Relaxed structures: SnSTe

The crystal structure of SnSTe was changed from P2/m to C2/m, P21/m or P3m1. The composition was held, and the atoms and the lattice relaxed within each structure's symmetry.

SnSTe (P2/m), relaxed in rVV10 (Quantum ESPRESSO):
{"group": "P2/m", "cell": {"a": 6.256, "b": 3.964, "c": 6.903, "beta": 93.23}, "sites": [["S", "2n", 0.227, 0.5, 0.1792], ["Sn", "1a", 0, 0, 0], ["Sn", "1f", 0, 0.5, 0.5], ["Te", "2m", 0.3032, 0, 0.6847]]}

SnSTe (P2/m), relaxed in LDA (VASP):
{"group": "P2/m", "cell": {"a": 6.215, "b": 3.799, "c": 6.698, "beta": 93.39}, "sites": [["S", "2n", 0.2255, 0.5, 0.1804], ["Sn", "1a", 0, 0, 0], ["Sn", "1f", 0, 0.5, 0.5], ["Te", "2m", 0.3013, 0, 0.6865]]}

SnSTe (P2/m), relaxed in SCAN+rVV10 (VASP):
{"group": "P2/m", "cell": {"a": 6.586, "b": 3.826, "c": 6.747, "beta": 94.55}, "sites": [["S", "2n", 0.2121, 0.5, 0.1837], ["Sn", "1a", 0, 0, 0], ["Sn", "1f", 0, 0.5, 0.5], ["Te", "2m", 0.2839, 0, 0.6911]]}

SnSTe (R-3m), relaxed in r2SCAN+rVV10 (our DFT code):
{"group": "R-3m", "cell": {"a": 3.885, "c": 37.756}, "sites": [["S", "6c", 0, 0, 0.3698], ["Sn", "6c", 0, 0, 0.0735], ["Te", "6c", 0, 0, 0.2112]]}

SnSTe (R-3m), relaxed in rVV10 (Quantum ESPRESSO):
{"group": "R-3m", "cell": {"a": 3.961, "c": 36.636}, "sites": [["S", "6c", 0, 0, 0.3672], ["Sn", "6c", 0, 0, 0.0728], ["Te", "6c", 0, 0, 0.2065]]}

SnSTe (R-3m), relaxed in LDA (VASP):
{"group": "R-3m", "cell": {"a": 3.851, "c": 34.932}, "sites": [["S", "6c", 0, 0, 0.3661], ["Sn", "6c", 0, 0, 0.0731], ["Te", "6c", 0, 0, 0.205]]}

SnSTe (R-3m), relaxed in SCAN+rVV10 (VASP):
{"group": "R-3m", "cell": {"a": 3.869, "c": 38.236}, "sites": [["S", "6c", 0, 0, 0.3704], ["Sn", "6c", 0, 0, 0.0739], ["Te", "6c", 0, 0, 0.2107]]}

SnSTe (P21/m), relaxed in r2SCAN+rVV10 (our DFT code):
{"group": "P2_1/m", "cell": {"a": 6.287, "b": 4.011, "c": 6.928, "beta": 103.95}, "sites": [["S", "2e", 0.2312, 0.75, 0.9612], ["Sn", "2e", 0.0051, 0.25, 0.7775], ["Te", "2e", 0.3251, 0.25, 0.4813]]}

SnSTe (P21/m), relaxed in rVV10 (Quantum ESPRESSO):
{"group": "P2_1/m", "cell": {"a": 6.351, "b": 4.073, "c": 7.252, "beta": 104.57}, "sites": [["S", "2e", 0.2414, 0.75, 0.971], ["Sn", "2e", 0.0149, 0.25, 0.7873], ["Te", "2e", 0.3278, 0.25, 0.4852]]}

SnSTe (P21/m), relaxed in LDA (VASP):
{"group": "P2_1/m", "cell": {"a": 6.434, "b": 3.803, "c": 6.804, "beta": 109.3}, "sites": [["S", "2e", 0.241, 0.75, 0.0014], ["Sn", "2e", 0.0111, 0.25, 0.7719], ["Te", "2e", 0.3193, 0.25, 0.5244]]}

SnSTe (P21/m), relaxed in SCAN+rVV10 (VASP):
{"group": "P2_1/m", "cell": {"a": 6.289, "b": 4.009, "c": 6.986, "beta": 102.8}, "sites": [["S", "2e", 0.2291, 0.75, 0.9542], ["Sn", "2e", 0.002, 0.25, 0.7784], ["Te", "2e", 0.3295, 0.25, 0.4767]]}

SnSTe (P3m1), relaxed in r2SCAN+rVV10 (our DFT code):
{"group": "P3m1", "cell": {"a": 3.887, "c": 6.34}, "sites": [["S", "1a", 0, 0, 0.7883], ["Sn", "1b", "1/3", "2/3", 0.0128], ["Te", "1c", "2/3", "1/3", 0.2986]]}

SnSTe (P3m1), relaxed in rVV10 (Quantum ESPRESSO):
{"group": "P3m1", "cell": {"a": 3.939, "c": 6.287}, "sites": [["S", "1a", 0, 0, 0.7744], ["Sn", "1b", "1/3", "2/3", 0.0083], ["Te", "1c", "2/3", "1/3", 0.3171]]}

SnSTe (P3m1), relaxed in LDA (VASP):
{"group": "P3m1", "cell": {"a": 3.808, "c": 6.129}, "sites": [["S", "1a", 0, 0, 0.772], ["Sn", "1b", "1/3", "2/3", 0.0086], ["Te", "1c", "2/3", "1/3", 0.3192]]}

SnSTe (P3m1), relaxed in SCAN+rVV10 (VASP):
{"group": "P3m1", "cell": {"a": 3.869, "c": 6.395}, "sites": [["S", "1a", 0, 0, 0.7886], ["Sn", "1b", "1/3", "2/3", 0.0108], ["Te", "1c", "2/3", "1/3", 0.3004]]}
